Relaxed structures: MgZr3

Films of MgZr3 with (111) faces were cut to different thicknesses. Each has the bulk's composition, and bare surfaces. The in-plane lattice was held at the bulk's, and all atoms relaxed.

The (111) surface of MgZr3 (Pm-3m), 5.1 Å film, relaxed in PBEsol (VASP):
8
Lattice="6.2489 0 0 -3.1244 5.4117 0 0 0 15.5517" pbc="T T F"
Mg 3.124 1.804 6.334
Zr 0 1.864 6.679
Zr -1.51 4.48 6.679
Zr 1.51 4.48 6.679
Zr 1.614 0.932 8.873
Zr 4.634 0.932 8.873
Zr 3.124 3.547 8.873
Mg 0 3.608 9.218

The (111) surface of MgZr3 (Pm-3m), 7.7 Å film, relaxed in PBEsol (VASP):
12
Lattice="6.2489 0 0 -3.1244 5.4117 0 0 0 18.1035" pbc="T T F"
Mg 3.124 1.804 6.4
Zr 0 1.846 6.622
Zr -1.526 4.489 6.622
Zr 1.526 4.489 6.622
Zr 1.562 0.902 9.052
Zr 4.687 0.902 9.052
Mg 0 3.608 9.052
Zr 3.124 3.608 9.052
Zr -1.526 2.727 11.482
Zr 1.526 2.727 11.482
Zr 0 5.37 11.482
Mg 0 0 11.704

The (111) surface of MgZr3 (Pm-3m), 10.2 Å film, relaxed in PBEsol (VASP):
16
Lattice="6.2489 0 0 -3.1244 5.4117 0 0 0 20.6552" pbc="T T F"
Mg 3.124 1.804 6.366
Zr 0 1.872 6.653
Zr -1.504 4.476 6.653
Zr 1.504 4.476 6.653
Zr 1.575 0.909 8.983
Zr 4.674 0.909 8.983
Zr 3.124 3.593 8.983
Mg 0 3.608 9.123
Mg 0 0 11.532
Zr 3.124 0.015 11.672
Zr 1.575 2.698 11.672
Zr 4.674 2.698 11.672
Zr 0 1.736 14.002
Zr -1.621 4.544 14.002
Zr 1.621 4.544 14.002
Mg 3.124 1.804 14.289
